Computed properties of Al4B2P5N (P1)

Al4B2P5N was modelled from AlN (P63mc) by replacing 83.3% of the N by P in an ordered pattern, then replacing 33.3% of the Al by B in an ordered pattern.

PBE: plane-wave DFT (VASP), gave the structure
PET-MAD-S 1.6: machine-learned potential, relaxed for itself

Computing times, on virtual CPUs of a shared server
Method | k-points | One run
PBE (VASP) | 5×5×5 | 6.8 min on 1 CPU
PET-MAD-S 1.6 | n/a | under 1 s on 1 CPU
One run is the wall time to compute the 12-atom cell from scratch, at fixed geometry with those k-points, plus any analysis of its bands, orbitals and charges, which differs between methods.

The formation energy's elemental references include orthorhombic P. In PBE, the conduction edge lies off the points of symmetry and was only roughly located, which at times puts the electron mass 10% or more off.

The crystal is triclinic, P1 (No. 1), with a = 5.779 Å, b = 6.072 Å, c = 6.139 Å, α = 60.6°, β = 89.5°, γ = 89.3°. Its sites are P (0.161, 0.983, 0.369), (0.104, 0.714, 0.967), (0.103, 0.314, 0.639), (0.605, 0.287, 0.048), (0.656, 0.993, 0.633); N (0.602, 0.701, 0.341); B (0.515, 0.944, 0.352), (0.008, 0.000, 0.648); Al (0.509, 0.680, 0.042), (0.510, 0.373, 0.627), (0.011, 0.324, 0.005), (0.937, 0.688, 0.328).

At 0 K, PET-MAD-S 1.6 finds no imaginary vibration at the zone centre. Its PBE energy of mixing from Al6P5N and B6P5N in the P31m structure is +82 meV/atom.

Property | Method and value
Band gap (eV) | PBE gives 1.11
Formation energy (eV/atom) | PBE gives −0.495, PET-MAD-S 1.6 gives −0.558
Volume per atom (Å³) | PBE gives 15.64, PET-MAD-S 1.6 gives 15.46
Bulk modulus (GPa) | PET-MAD-S 1.6 gives 110
Harmonic-mean electron mass (m_e) | PBE gives 0.471
Harmonic-mean hole mass (m_e) | PBE gives 0.44

In PBE the gap is indirect; the valence edge is mainly P p.